Relaxed structures: Ru3Rh5

In Ru3Rh5, a fraction x of the Rh atoms was replaced by Co. Every composition used one cell of 8 atoms with 5 of these sites, and the atoms and the lattice relaxed.

Ru3Rh5 (Pmm2), relaxed in PBEsol (VASP):
{"group": "Pmm2", "cell": {"a": 2.689, "b": 4.279, "c": 9.343}, "sites": [["Rh", "1a", 0, 0, 0.4943], ["Rh", "1b", 0, 0.5, 0.6617], ["Rh", "1c", 0.5, 0, 0.749], ["Rh", "1d", 0.5, 0.5, 0.4093], ["Rh", "1d", 0.5, 0.5, 0.9154], ["Ru", "1a", 0, 0, 0.9999], ["Ru", "1b", 0, 0.5, 0.162], ["Ru", "1c", 0.5, 0, 0.2441]]}

Ru3Co3Rh2 (Pmm2), spin-polarized, relaxed in PBEsol (VASP):
{"group": "Pmm2", "cell": {"a": 2.639, "b": 4.151, "c": 8.958}, "sites": [["Co", "1c", 0.5, 0, 0.749], ["Co", "1d", 0.5, 0.5, 0.4122], ["Co", "1d", 0.5, 0.5, 0.9124], ["Rh", "1a", 0, 0, 0.4978], ["Rh", "1b", 0, 0.5, 0.6714], ["Ru", "1a", 0, 0, 0.9862], ["Ru", "1b", 0, 0.5, 0.1593], ["Ru", "1c", 0.5, 0, 0.2476]]}

Ru3Co4Rh (Pmm2), spin-polarized, relaxed in PBEsol (VASP):
{"group": "Pmm2", "cell": {"a": 2.616, "b": 4.124, "c": 8.817}, "sites": [["Co", "1a", 0, 0, 0.498], ["Co", "1c", 0.5, 0, 0.742], ["Co", "1d", 0.5, 0.5, 0.4178], ["Co", "1d", 0.5, 0.5, 0.9111], ["Rh", "1b", 0, 0.5, 0.6654], ["Ru", "1a", 0, 0, 0.9855], ["Ru", "1b", 0, 0.5, 0.1619], ["Ru", "1c", 0.5, 0, 0.2541]]}

Ru3Co5 (Pmm2), spin-polarized, relaxed in r2SCAN (VASP):
{"group": "Pmm2", "cell": {"a": 2.637, "b": 4.126, "c": 8.767}, "sites": [["Co", "1a", 0, 0, 0.5021], ["Co", "1b", 0, 0.5, 0.6702], ["Co", "1c", 0.5, 0, 0.7302], ["Co", "1d", 0.5, 0.5, 0.4306], ["Co", "1d", 0.5, 0.5, 0.9036], ["Ru", "1a", 0, 0, 0.982], ["Ru", "1b", 0, 0.5, 0.1632], ["Ru", "1c", 0.5, 0, 0.254]]}

Ru3Co5 (Pmm2), spin-polarized, relaxed in PBEsol (VASP):
{"group": "Pmm2", "cell": {"a": 2.588, "b": 4.087, "c": 8.714}, "sites": [["Co", "1a", 0, 0, 0.503], ["Co", "1b", 0, 0.5, 0.665], ["Co", "1c", 0.5, 0, 0.7365], ["Co", "1d", 0.5, 0.5, 0.4261], ["Co", "1d", 0.5, 0.5, 0.9038], ["Ru", "1a", 0, 0, 0.9827], ["Ru", "1b", 0, 0.5, 0.1619], ["Ru", "1c", 0.5, 0, 0.257]]}
